Computed properties of Al2B3Sb5 (R3m)

Al2B3Sb5 was built from Al2B3N5 (R3m; itself made from BN by substitution) by replacing N by Sb.

How was it computed?
Structure relaxed by r2SCAN in the program VASP. Also run on that structure: LAK (VASP). Relaxed separately: PBEsol (VASP) and the machine-learned potential PET-OMat-S.

Computing times, on virtual CPUs of a shared Intel Xeon server
Method | k-points | One run
r2SCAN (VASP) | 9×9×9 | 6.1 min on 2 CPUs
PBEsol (VASP) | 9×9×9 | 5.2 min on 1 CPU
LAK (VASP) | 9×9×9 | 11 min on 2 CPUs
PET-OMat-S | n/a | under 1 s on 1 CPU
One run is the wall time to compute the 10-atom cell from scratch, at fixed geometry with those k-points, plus any analysis of its bands, orbitals and charges, which differs between methods.

The density of states is a broadened average over interpolated bands, and can be 20% or more from the value at the Fermi level itself.

Where are the atoms?
The crystal is trigonal (R3m). Its primitive cell in fractional coordinates:
a, b, c = 3.96, 3.96, 16.715 Å; α, β, γ = 96.8°, 83.2°, 120°
B 0.0062 0.9938 0.9814
B 0.3996 0.6004 0.8012
B 0.793 0.207 0.621
Sb 0.3537 0.6463 0.939
Sb 0.7471 0.2529 0.7587
Sb 0.1408 0.8592 0.5775
Sb 0.5509 0.4491 0.3473
Sb 0.96 0.04 0.12
Al 0.1947 0.8053 0.4159
Al 0.604 0.396 0.188

What is known of its stability?
At 0 K, PET-OMat-S finds no imaginary vibration in a supercell of 40 atoms. In r2SCAN it is unstable against its elements.

What does the calculation predict?
Property | r2SCAN | PBEsol | PET-OMat-S | LAK
Band gap (eV) | 0.00 | 0.00 | n/a | 0.10
Formation energy (eV/atom) | 0.271 | 0.351 | 0.336 | n/a
Volume per atom (Å³) | 22.49 | 22.09 | 22.74 | n/a
Bulk modulus (GPa) | n/a | n/a | 66 | n/a
Density of states at E_F (states/eV per atom) | 0.04 | 0.10 | n/a | n/a

It has no band gap in r2SCAN.